Relaxed structures from a DFT study of Ge on Be's site in BeO (P63mc)

They can include metastable forms and reference structures, such as a clean host or a free molecule. Learned potentials proposed many of the starting structures, and made any amorphous part.

A periodic cell (Be51GeO52, charge -3, atomic moments summing to 0.6 μB), relaxed in r2SCAN:
104
Lattice="6.7271 6.991 0 -2.6908 9.3213 0 4.0363 2.3303 8.741" pbc="T T T"
Be 4.374 8.638 0.083
Be 5.468 10.596 0.076
Ge -0.068 1.622 0.397
O 1.35 3.916 1.684
O 4.023 3.87 1.651
O -0.002 6.213 1.662
O 2.69 6.226 1.662
O 5.345 6.206 1.673
O -1.339 8.529 1.662
O 1.324 8.545 1.655
O 3.977 8.553 1.739
O 0.022 10.869 1.675
O 2.705 10.883 1.663
O 5.355 10.936 1.744
O 4.016 13.23 1.654
Be 2.673 3.096 2.181
Be 4.017 5.427 2.177
Be 1.345 5.455 2.175
Be -0.009 7.765 2.174
Be 2.661 7.779 2.181
Be -1.35 10.095 2.197
Be 1.351 10.093 2.164
Be 4.042 10.105 2.224
Be 2.686 12.432 2.173
Be 5.368 12.461 2.185
Be 4.025 14.786 2.165
Be 5.305 7.762 2.291
Be 6.704 10.172 2.296
O 6.686 8.569 2.427
O 2.677 3.097 3.836
O 4.014 5.411 3.831
O 1.342 5.466 3.82
O 0.001 7.754 3.839
O 2.656 7.775 3.843
O 1.368 10.082 3.807
O 2.687 12.428 3.822
O 5.369 12.467 3.84
O 4.033 14.78 3.809
O 5.25 7.708 3.949
O 8.165 7.699 3.912
O 4.046 10.098 3.865
O 6.714 10.244 3.954
Be 6.721 8.553 4.212
Be 2.692 10.851 4.348
Be 4.041 13.237 4.342
Be 1.337 3.931 4.392
Be 4.022 3.87 4.37
Be 2.669 6.231 4.353
Be 5.37 6.2 4.377
Be 1.334 8.537 4.378
Be 3.996 8.535 4.431
Be 0.02 10.838 4.362
Be 5.366 10.92 4.431
Be 6.722 13.211 4.378
Be 5.396 15.525 4.394
O 2.674 10.817 5.94
O 4.07 13.239 5.937
O 4.042 3.876 6.001
O 2.66 6.232 5.952
O 5.436 6.211 5.965
O 1.335 8.531 6.019
O 6.74 8.555 6.008
O 8.063 10.92 5.982
O 6.722 13.21 6.017
O 5.391 15.516 6.032
O 6.751 17.819 5.956
O 4.024 8.538 6.058
O 5.349 10.897 6.057
Be 2.649 3.068 6.479
Be 4.048 5.491 6.469
Be 8.07 7.775 6.548
Be 1.344 10.092 6.542
Be 2.748 12.388 6.474
Be 4.039 14.748 6.544
Be 2.691 7.749 6.616
Be 5.406 7.771 6.562
Be 4.019 10.101 6.606
Be 6.738 10.103 6.597
Be 5.365 12.437 6.598
Be 8.078 12.435 6.554
Be 6.729 14.753 6.569
O 4.071 5.846 7.927
O 9.079 9.852 7.936
O 3.111 12.177 7.904
O 6.731 5.414 8.186
O 8.044 7.687 8.21
O 2.654 7.832 8.22
O 5.432 7.797 8.217
O 4.052 10.025 8.232
O 6.657 10.089 8.205
O 5.467 12.447 8.229
O 8.074 12.455 8.173
O 6.73 14.758 8.213
O 8.06 17.091 8.185
Be 5.368 6.199 8.704
Be 4.031 8.511 8.724
Be 6.737 8.581 8.715
Be 9.402 8.554 8.701
Be 2.688 10.918 8.702
Be 5.389 10.863 8.717
Be 3.969 13.173 8.716
Be 6.766 13.196 8.737
Be 5.364 15.505 8.725
Be 8.084 15.547 8.729

A periodic cell (Be111GeO112, charge +2), relaxed in r2SCAN:
224
Lattice="-1.3454 11.6517 -4.3705 -9.4179 6.991 4.3705 9.4179 -2.3303 8.741" pbc="T T T"
O -1.345 8.548 -2.719
O -2.694 10.877 -2.72
O 0.003 10.876 -2.72
O -4.036 13.203 -2.719
Be -1.346 10.082 -2.164
Be -2.777 12.379 -2.108
O 0 3.23 -0.572
O -1.355 5.462 -0.535
O -2.693 7.776 -0.534
O 0.001 7.775 -0.533
O -4.037 10.099 -0.532
O -1.346 10.101 -0.531
O 1.344 10.099 -0.532
O -5.381 12.428 -0.532
O -2.697 12.425 -0.517
O -6.721 14.753 -0.535
Ge 0.001 1.553 -0.034
Be -1.431 3.981 0.026
Be -2.707 6.239 0.003
Be 0 6.239 0.006
Be -4.035 8.546 0.001
Be -1.345 8.545 0.006
Be 1.349 8.546 0.005
Be -5.379 10.877 0.002
Be -2.692 10.862 0.021
Be 0.001 10.862 0.021
Be 2.69 10.874 0.003
Be -6.726 13.206 0.001
Be -4.048 13.21 0.02
Be -1.345 13.203 0.025
Be -8.06 15.509 0.002
Be -5.382 15.536 0.005
Be -9.378 17.744 0.025
O -6.714 8.549 1.642
O -8.063 10.885 1.642
O 0 1.554 1.745
O -4.033 3.883 1.653
O -1.343 3.886 1.652
O 1.343 3.886 1.652
O -5.38 6.214 1.653
O -2.691 6.218 1.653
O 0.001 6.218 1.653
O 2.691 6.217 1.654
O -4.032 8.547 1.651
O -1.344 8.547 1.652
O 1.345 8.547 1.653
O 4.035 8.546 1.653
O -5.38 10.876 1.654
O -2.693 10.874 1.656
O -0.002 10.875 1.656
O 2.685 10.877 1.651
O -9.418 13.208 1.652
O -6.723 13.208 1.651
O -4.037 13.205 1.656
O -1.347 13.204 1.655
O -8.069 15.534 1.652
O -5.379 15.536 1.65
Be -2.705 3.116 2.208
Be 2.705 3.115 2.208
Be -4.032 5.44 2.19
Be 4.035 5.438 2.189
Be -1.349 5.467 2.201
Be 1.35 5.466 2.201
Be -5.357 7.763 2.176
Be -2.684 7.774 2.189
Be 0 7.778 2.192
Be 2.685 7.772 2.189
Be -6.714 10.107 2.17
Be -4.032 10.098 2.19
Be -1.346 10.098 2.193
Be 1.339 10.098 2.19
Be 4.012 10.094 2.176
Be -5.38 12.432 2.189
Be -2.692 12.427 2.193
Be 0 12.426 2.192
Be -8.065 12.453 2.175
Be -9.415 14.761 2.188
Be -6.72 14.76 2.188
Be -4.039 14.758 2.189
Be -8.05 17.071 2.198
Be 1.432 0.726 2.263
Be 0 3.208 2.264
O 4.037 0.777 3.839
O -2.689 3.106 3.841
O 2.689 3.104 3.841
O 5.381 3.106 3.837
O -6.71 5.417 3.835
O -4.031 5.436 3.839
O -1.345 5.436 3.842
O 1.345 5.436 3.842
O 4.031 5.43 3.838
O -7.967 7.708 3.798
O 5.366 7.748 3.835
O -5.356 7.765 3.836
O -2.684 7.769 3.839
O 0.001 7.767 3.842
O 2.687 7.766 3.84
O -6.734 10.095 3.843
O -4.035 10.1 3.84
O -1.347 10.099 3.839
O 1.337 10.098 3.839
O 4.01 10.095 3.835
O -5.38 12.429 3.84
O -2.691 12.429 3.838
O -0.002 12.429 3.837
O -8.062 12.454 3.836
O -6.722 14.766 3.838
O -4.036 14.758 3.837
O 1.351 0.773 3.854
O 0.001 3.112 3.856
Be -2.691 15.52 4.35
Be 2.703 1.557 4.391
Be 5.381 1.558 4.371
Be -1.354 3.892 4.391
Be 1.356 3.892 4.391
Be 4.039 3.882 4.375
Be -5.361 6.204 4.376
Be -2.687 6.218 4.374
Be 0 6.219 4.377
Be 2.69 6.214 4.375
Be 5.37 6.188 4.372
Be 6.688 8.423 4.395
Be -4.006 8.55 4.374
Be -1.34 8.548 4.373
Be 1.34 8.545 4.372
Be 4.016 8.534 4.375
Be -6.602 8.572 4.397
Be -5.357 10.889 4.377
Be -2.685 10.877 4.374
Be -0.006 10.875 4.372
Be 2.66 10.877 4.373
Be 5.255 10.902 4.396
Be -7.987 10.972 4.397
Be -6.709 13.23 4.375
Be -4.032 13.205 4.372
Be -1.346 13.198 4.371
Be 1.339 13.203 4.371
Be -5.38 15.539 4.369
O 6.714 -0.773 6.012
O 2.692 1.553 6.027
O 5.381 1.554 6.025
O -1.347 3.885 6.029
O 1.348 3.884 6.029
O 4.036 3.882 6.023
O 6.724 3.888 6.021
O -5.379 6.213 6.023
O -2.689 6.214 6.025
O 0.001 6.214 6.03
O 2.69 6.212 6.026
O 5.378 6.212 6.021
O -6.727 8.541 6.022
O -4.033 8.544 6.023
O -1.343 8.546 6.025
O 1.344 8.544 6.025
O 4.035 8.544 6.023
O -5.385 10.872 6.024
O -2.693 10.875 6.024
O -0.002 10.877 6.022
O 2.688 10.873 6.022
O -4.039 13.2 6.023
O -1.346 13.205 6.026
O 1.348 13.2 6.022
O -2.694 15.523 6.012
Be 6.714 0.785 6.54
Be 8.066 3.131 6.545
Be -4.053 14.741 6.545
Be -1.345 14.743 6.54
Be 4.032 0.776 6.559
Be 0 3.106 6.556
Be 2.695 3.105 6.559
Be 5.379 3.111 6.556
Be -4.029 5.433 6.557
Be -1.346 5.439 6.554
Be 1.346 5.437 6.554
Be 4.034 5.431 6.556
Be 6.723 5.438 6.558
Be 5.36 7.749 6.567
Be -5.354 7.759 6.569
Be -2.685 7.769 6.551
Be -0.001 7.771 6.55
Be 2.685 7.765 6.551
Be -4.03 10.099 6.559
Be -1.346 10.102 6.551
Be 1.337 10.099 6.553
Be 4.009 10.089 6.567
Be -2.692 12.423 6.555
Be 0.001 12.423 6.554
Be 2.688 12.424 6.558
O 7.967 -1.613 8.169
O 4.034 0.777 8.21
O 6.733 0.774 8.214
O 0 3.102 8.203
O 2.692 3.105 8.206
O 5.38 3.109 8.21
O -4.037 5.44 8.207
O -1.343 5.439 8.22
O 1.344 5.438 8.22
O 4.037 5.438 8.206
O -2.693 7.771 8.203
O 0.001 7.766 8.219
O 2.694 7.77 8.203
O -1.346 10.1 8.204
O 1.347 10.099 8.205
O -2.692 12.428 8.208
O 0.002 12.426 8.208
O -1.345 14.765 8.213
Be 5.356 1.568 8.746
Be 1.346 3.867 8.72
Be 4.033 3.885 8.739
Be -2.704 6.223 8.719
Be 0 6.215 8.707
Be 2.705 6.22 8.72
Be -1.357 8.556 8.718
Be 1.357 8.555 8.719
Be -2.693 10.873 8.739
Be 0 10.872 8.737
Be -1.345 13.176 8.744
O 1.35 3.871 10.383
O 0.001 6.215 10.445
O -1.355 8.555 10.383
Be -1.396 5.408 10.797
Be 1.396 5.408 10.798
Be 0 7.827 10.797
Be 2.707 3.089 10.916

A periodic cell (Be111GeO112), relaxed in r2SCAN:
224
Lattice="-1.3454 11.6517 -4.3705 -9.4179 6.991 4.3705 9.4179 -2.3303 8.741" pbc="T T T"
O -1.345 8.554 -2.722
O -2.694 10.885 -2.716
O 0.005 10.885 -2.721
O -4.031 13.199 -2.715
Be -1.344 10.109 -2.182
Be -2.727 12.41 -2.059
O -0.013 3.435 -0.681
O -1.377 5.505 -0.537
O -2.696 7.788 -0.535
O 0.001 7.788 -0.535
O -4.042 10.093 -0.532
O -1.346 10.108 -0.525
O 1.351 10.094 -0.531
O -5.388 12.425 -0.53
O -6.71 14.741 -0.534
O -2.749 12.393 -0.433
Ge 0.042 1.558 0.041
Be -1.375 3.973 -0.01
Be -2.705 6.246 0.003
Be -0.001 6.244 -0.003
Be -4.038 8.549 -0.001
Be 1.352 8.549 0.002
Be -1.345 8.555 0.002
Be -5.379 10.876 0.001
Be -2.702 10.857 0.041
Be 0.01 10.859 0.038
Be -6.724 13.199 0
Be -4.056 13.203 0.041
Be -8.052 15.502 0.002
Be -5.372 15.529 0.002
Be -9.348 17.796 -0.017
O -4.024 8.545 1.649
O -6.69 8.559 1.606
O -8.046 10.898 1.609
O -9.419 13.211 1.649
O -4.028 3.88 1.652
O -1.336 3.885 1.654
O 1.332 3.882 1.653
O -5.375 6.21 1.651
O -2.69 6.22 1.655
O 0.002 6.218 1.651
O 2.693 6.216 1.657
O -1.34 8.543 1.655
O 1.349 8.544 1.654
O 4.036 8.547 1.655
O -5.374 10.88 1.654
O -2.689 10.861 1.68
O -0.001 10.862 1.677
O 2.682 10.878 1.65
O -6.723 13.212 1.65
O -4.047 13.212 1.679
O -1.346 13.202 1.661
O -8.069 15.533 1.654
O -5.383 15.538 1.653
O -0.016 1.554 2.141
Be -2.681 3.103 2.193
Be 2.68 3.099 2.187
Be -4.027 5.434 2.187
Be -1.344 5.444 2.19
Be 1.346 5.442 2.192
Be 4.031 5.429 2.187
Be -5.358 7.765 2.179
Be -2.683 7.771 2.19
Be 0.004 7.77 2.188
Be 2.69 7.768 2.19
Be -6.721 10.101 2.166
Be -4.035 10.095 2.195
Be -1.344 10.091 2.204
Be 1.343 10.096 2.195
Be 4.02 10.101 2.182
Be -8.065 12.447 2.18
Be -5.384 12.43 2.196
Be -2.69 12.428 2.19
Be -0.001 12.429 2.189
Be -9.417 14.767 2.186
Be -6.723 14.762 2.189
Be -4.043 14.762 2.199
Be -8.068 17.087 2.188
Be 1.371 0.759 2.304
Be -0.004 3.144 2.309
O -7.762 7.581 3.669
O 6.479 9.96 3.71
O 4.046 0.779 3.839
O -2.68 3.101 3.848
O 2.683 3.099 3.844
O 5.38 3.108 3.836
O -6.679 5.367 3.834
O -4.016 5.427 3.836
O -1.344 5.446 3.841
O 1.35 5.443 3.843
O 4.027 5.422 3.837
O 5.352 7.718 3.834
O -5.304 7.761 3.835
O -2.668 7.771 3.84
O 0.004 7.766 3.839
O 2.684 7.764 3.839
O -6.737 10.092 3.827
O -4.036 10.099 3.844
O 1.332 10.095 3.843
O 3.977 10.097 3.836
O -5.383 12.427 3.844
O -2.691 12.427 3.843
O 0.001 12.427 3.842
O -8.043 12.492 3.837
O -6.715 14.774 3.839
O -4.043 14.757 3.842
O 1.398 0.745 3.929
O 0.001 3.171 3.935
O -1.348 10.095 3.85
Be 4.036 -0.774 4.371
Be -0.002 1.552 4.358
Be 2.71 1.551 4.407
Be 5.385 1.556 4.368
Be -1.353 3.903 4.41
Be 1.356 3.901 4.41
Be 4.03 3.875 4.369
Be -5.355 6.198 4.365
Be -2.682 6.218 4.373
Be 0.003 6.215 4.376
Be 2.69 6.213 4.372
Be 5.369 6.19 4.37
Be -6.639 8.518 4.353
Be -4.003 8.545 4.374
Be -1.334 8.543 4.377
Be 1.342 8.543 4.373
Be 4.022 8.536 4.366
Be 6.678 8.486 4.363
Be -5.383 10.873 4.372
Be -2.693 10.877 4.374
Be -0.006 10.875 4.373
Be 2.664 10.874 4.376
Be 5.304 10.862 4.364
Be -8.053 10.958 4.359
Be -6.711 13.232 4.377
Be -4.036 13.201 4.372
Be -1.344 13.203 4.368
Be 1.348 13.202 4.369
Be -5.378 15.545 4.374
Be -2.69 15.523 4.353
O 6.702 -0.763 5.987
O 2.702 1.558 6.046
O 5.379 1.56 6.022
O -1.356 3.893 6.049
O 1.359 3.893 6.049
O 4.039 3.883 6.019
O 6.722 3.897 6.015
O -5.379 6.214 6.019
O -2.689 6.218 6.025
O 0.002 6.215 6.028
O 2.694 6.215 6.023
O 5.38 6.214 6.02
O -6.735 8.533 6.021
O -4.034 8.547 6.022
O -1.341 8.545 6.026
O 1.346 8.544 6.022
O 4.039 8.546 6.017
O -5.391 10.866 6.021
O -2.695 10.873 6.023
O -0.002 10.875 6.021
O 2.69 10.872 6.024
O -4.041 13.193 6.02
O -1.345 13.195 6.021
O 1.354 13.192 6.017
O -2.693 15.507 5.988
Be 6.723 0.783 6.539
Be 8.063 3.127 6.548
Be 2.695 7.77 6.547
Be -4.044 14.742 6.55
Be -1.343 14.75 6.536
Be 4.039 0.778 6.565
Be 0.001 3.102 6.551
Be 2.701 3.108 6.567
Be 5.382 3.113 6.555
Be -4.035 5.438 6.552
Be -1.344 5.444 6.566
Be 1.349 5.443 6.566
Be 4.04 5.434 6.552
Be 6.726 5.447 6.555
Be -5.377 7.766 6.559
Be -2.691 7.772 6.551
Be 0.003 7.767 6.558
Be 5.379 7.765 6.558
Be -4.039 10.096 6.557
Be -1.347 10.101 6.551
Be 1.342 10.1 6.553
Be 4.032 10.096 6.56
Be -2.692 12.425 6.555
Be 0.003 12.425 6.554
Be 2.698 12.421 6.557
O 4.039 0.775 8.213
O 6.733 0.777 8.202
O -0.001 3.101 8.195
O 2.7 3.104 8.207
O 5.383 3.111 8.208
O -4.038 5.44 8.2
O -1.342 5.443 8.218
O 1.346 5.442 8.217
O 4.043 5.434 8.197
O -2.693 7.773 8.192
O 0.002 7.768 8.211
O 2.699 7.772 8.188
O -1.347 10.105 8.197
O 1.344 10.104 8.198
O -2.691 12.427 8.206
O 0.001 12.424 8.207
O -1.34 14.766 8.198
Be 5.381 1.558 8.742
Be 1.347 3.867 8.719
Be 4.038 3.884 8.739
Be -2.701 6.224 8.723
Be 0.003 6.217 8.75
Be 2.708 6.223 8.718
Be -1.356 8.555 8.718
Be 1.36 8.554 8.717
Be -2.693 10.877 8.737
Be -0.002 10.875 8.736
Be -1.344 13.203 8.738
O 1.352 3.845 10.347
O 0.006 6.216 10.436
O -1.371 8.567 10.35
Be 1.425 5.391 10.842
Be 0 7.85 10.848
Be 2.704 3.086 10.919
Be -1.403 5.405 10.854

A periodic cell (Be111GeO112, charge -2), relaxed in r2SCAN:
224
Lattice="-1.3454 11.6517 -4.3705 -9.4179 6.991 4.3705 9.4179 -2.3303 8.741" pbc="T T T"
O -1.341 8.548 -2.718
O -2.695 10.892 -2.712
O 0.01 10.873 -2.717
O -4.079 13.201 -2.622
Be -1.34 10.118 -2.19
Be -2.759 12.423 -2.031
O 0.077 3.502 -0.744
O -1.37 5.51 -0.522
O -2.695 7.789 -0.531
O 0.006 7.786 -0.526
O -4.043 10.085 -0.53
O -1.345 10.108 -0.523
O 1.36 10.088 -0.528
O -5.406 12.417 -0.511
O -6.706 14.729 -0.528
O -2.78 12.376 -0.402
Be -2.684 6.22 0.002
Be -0.015 6.21 -0.004
Be -4.038 8.542 0.003
Be 1.355 8.546 0.005
Be -1.342 8.551 -0.001
Be -2.704 10.848 0.046
Be -5.378 10.872 0.003
Be 0.019 10.861 0.028
Be -6.729 13.194 0.008
Be -8.051 15.491 0.013
Be -5.38 15.534 0.012
Be -1.328 3.658 0.068
Be -4.072 13.201 0.054
Ge -0.193 1.693 0.206
O -6.675 8.581 1.573
O -8.019 10.902 1.582
O -1.343 13.202 1.647
O -4.037 3.889 1.66
O 1.327 3.886 1.663
O -5.383 6.217 1.658
O -2.7 6.235 1.664
O 0.006 6.226 1.664
O 2.703 6.219 1.664
O -4.022 8.549 1.652
O -1.335 8.544 1.655
O 1.358 8.545 1.659
O 4.049 8.545 1.657
O -5.358 10.883 1.654
O -2.681 10.856 1.686
O 0.004 10.858 1.677
O 2.689 10.88 1.651
O -9.413 13.199 1.659
O -6.716 13.214 1.659
O -4.047 13.216 1.691
O -8.068 15.519 1.668
O -5.385 15.544 1.661
O -1.361 3.938 1.751
Be 1.349 0.774 2.227
Be -2.691 3.113 2.231
Be 2.672 3.092 2.18
Be -4.035 5.441 2.191
Be 1.347 5.444 2.187
Be 4.037 5.427 2.187
Be -1.355 5.468 2.201
Be -5.38 7.772 2.205
Be -2.687 7.776 2.191
Be 0.011 7.771 2.187
Be 2.706 7.774 2.197
Be -6.714 10.098 2.162
Be -4.03 10.093 2.199
Be -1.337 10.09 2.202
Be 1.357 10.1 2.199
Be 4.049 10.11 2.23
Be -8.059 12.436 2.194
Be -5.38 12.428 2.203
Be -2.679 12.431 2.178
Be -0.003 12.431 2.173
Be -9.417 14.755 2.196
Be -6.721 14.761 2.199
Be -4.046 14.765 2.204
Be -8.072 17.088 2.182
O -0.034 1.575 2.282
Be -0.031 3.175 2.343
O -7.595 7.482 3.562
O 6.452 9.843 3.636
O 4.055 0.775 3.835
O 2.685 3.1 3.846
O 5.384 3.11 3.833
O -6.662 5.322 3.848
O -4.012 5.43 3.845
O 4.028 5.412 3.837
O 1.355 5.453 3.844
O 5.348 7.68 3.836
O -5.258 7.772 3.848
O -2.654 7.781 3.845
O 0.013 7.776 3.841
O 2.688 7.762 3.84
O -6.706 10.1 3.817
O -4.021 10.105 3.847
O -1.34 10.1 3.849
O 1.331 10.099 3.843
O 3.968 10.085 3.838
O -5.372 12.429 3.849
O -2.685 12.428 3.838
O 0 12.427 3.834
O -8.016 12.511 3.846
O -6.706 14.78 3.849
O -4.04 14.757 3.839
O 1.422 0.731 3.926
O -2.687 3.109 3.885
O -1.344 5.472 3.867
O 0.003 3.212 3.971
Be 0.004 1.549 4.27
Be -8.016 6.211 4.327
Be -6.719 8.496 4.331
Be 6.701 8.48 4.337
Be -8.032 10.937 4.339
Be -2.68 15.516 4.342
Be 4.044 -0.776 4.376
Be 2.711 1.542 4.396
Be 5.384 1.556 4.364
Be -1.358 3.923 4.425
Be 1.364 3.912 4.415
Be 4.032 3.871 4.37
Be -5.37 6.209 4.358
Be -2.685 6.23 4.379
Be 0.008 6.225 4.378
Be 2.698 6.219 4.368
Be 5.373 6.179 4.373
Be -1.326 8.549 4.375
Be -3.996 8.551 4.382
Be 1.356 8.551 4.37
Be 4.046 8.569 4.357
Be -5.379 10.864 4.37
Be -2.686 10.88 4.371
Be 0.004 10.879 4.37
Be 2.705 10.87 4.369
Be -6.703 13.236 4.383
Be -4.029 13.201 4.372
Be -1.34 13.2 4.363
Be 1.346 13.203 4.372
Be -5.37 15.55 4.384
O 2.701 1.56 6.04
O 5.367 1.568 6.002
O 1.366 3.896 6.05
O 4.04 3.885 6.018
O 6.725 3.888 6.02
O -5.377 6.214 6.023
O -2.689 6.223 6.03
O 0.007 6.219 6.027
O 2.699 6.215 6.018
O 5.387 6.207 6.023
O -6.723 8.537 6.026
O -1.334 8.545 6.024
O 1.35 8.546 6.019
O 4.041 8.543 6.02
O -4.021 8.552 6.032
O -5.388 10.867 6.023
O -2.689 10.869 6.021
O -0.001 10.87 6.019
O 2.678 10.874 6.026
O -4.035 13.186 6.02
O -1.342 13.18 6.015
O 1.349 13.188 6.02
O -2.683 15.48 5.954
O -1.36 3.901 6.06
Be 6.716 0.788 6.534
Be 0.003 3.096 6.536
Be -5.381 7.77 6.549
Be 2.705 7.771 6.54
Be -1.335 14.746 6.531
Be 4.04 0.778 6.564
Be 2.705 3.106 6.565
Be 5.385 3.11 6.56
Be 8.07 3.098 6.601
Be -4.039 5.444 6.558
Be -1.342 5.449 6.572
Be 1.354 5.444 6.565
Be 4.045 5.434 6.552
Be 6.734 5.437 6.561
Be -2.686 7.774 6.557
Be 0.01 7.769 6.559
Be 5.383 7.768 6.552
Be -4.038 10.097 6.557
Be -1.342 10.099 6.555
Be 1.346 10.104 6.552
Be 4.015 10.097 6.563
Be -2.686 12.42 6.557
Be 0.007 12.421 6.558
Be 2.696 12.423 6.558
Be -4.029 14.745 6.558
O 6.649 0.831 8.149
O 4.02 0.782 8.209
O 0.003 3.091 8.176
O 2.703 3.103 8.199
O 5.368 3.127 8.21
O -4.029 5.442 8.203
O -1.337 5.441 8.211
O 1.352 5.439 8.201
O 4.044 5.432 8.191
O -2.688 7.775 8.19
O 0.008 7.768 8.201
O 2.703 7.773 8.174
O -1.344 10.099 8.197
O 1.341 10.101 8.196
O -2.685 12.414 8.207
O 0.005 12.405 8.211
O -1.331 14.733 8.187
Be 5.367 1.565 8.735
Be 1.348 3.863 8.71
Be 4.035 3.888 8.748
Be -2.692 6.225 8.732
Be 2.711 6.225 8.712
Be -1.349 8.55 8.728
Be 1.367 8.552 8.712
Be -2.685 10.87 8.747
Be -1.332 13.2 8.738
Be 6.978 -0.652 8.821
Be 0.012 6.214 8.757
Be -0.001 10.864 8.751
O 1.341 3.821 10.311
O -2.707 6.23 10.346
O -1.365 8.559 10.342
O 0.015 6.211 10.405
Be 0.028 7.83 10.849
Be 2.69 3.101 10.943
Be -1.378 5.387 10.855
Be 1.429 5.388 10.867
